Relaxed structures: ZrTi2N3

Biaxial strain was applied to ZrTi2N3 in the (0001) plane. Positive strain is tensile. Indices refer to the conventional cell of the ordered crystal (P-3m1). On the cubic axes of the simpler crystal in which Ti and Zr aren't told apart, (0001) is of the type {111}. The atoms and the rest of the lattice relaxed, so that the only stress is the imposed one.

ZrTi2N3 (P-3m1), -3% biaxial strain in the (0001) plane, relaxed in PBEsol (VASP):
{"group": "P-3m1", "cell": {"a": 2.971, "c": 7.675}, "sites": [["N", "1b", 0, 0, 0.5], ["N", "2d", "1/3", "2/3", 0.1865], ["Ti", "2d", "1/3", "2/3", 0.6593], ["Zr", "1a", 0, 0, 0]]}

ZrTi2N3 (P-3m1), -1.5% biaxial strain in the (0001) plane, relaxed in PBEsol (VASP):
{"group": "P-3m1", "cell": {"a": 3.017, "c": 7.581}, "sites": [["N", "1b", 0, 0, 0.5], ["N", "2d", "1/3", "2/3", 0.1851], ["Ti", "2d", "1/3", "2/3", 0.6591], ["Zr", "1a", 0, 0, 0]]}

ZrTi2N3 (P-3m1), +1.5% biaxial strain in the (0001) plane, relaxed in PBEsol (VASP):
{"group": "P-3m1", "cell": {"a": 3.109, "c": 7.403}, "sites": [["N", "1b", 0, 0, 0.5], ["N", "2d", "1/3", "2/3", 0.1822], ["Ti", "2d", "1/3", "2/3", 0.658], ["Zr", "1a", 0, 0, 0]]}

ZrTi2N3 (P-3m1), +3% biaxial strain in the (0001) plane, relaxed in PBEsol (VASP):
{"group": "P-3m1", "cell": {"a": 3.155, "c": 7.321}, "sites": [["N", "1b", 0, 0, 0.5], ["N", "2d", "1/3", "2/3", 0.1807], ["Ti", "2d", "1/3", "2/3", 0.6571], ["Zr", "1a", 0, 0, 0]]}

ZrTi2N3 (P-3m1), +3% biaxial strain in the (0001) plane, other dimensions held, relaxed in PBEsol (VASP):
{"group": "P-3m1", "cell": {"a": 3.155, "c": 7.491}, "sites": [["N", "1b", 0, 0, 0.5], ["N", "2d", "1/3", "2/3", 0.1807], ["Ti", "2d", "1/3", "2/3", 0.6578], ["Zr", "1a", 0, 0, 0]]}
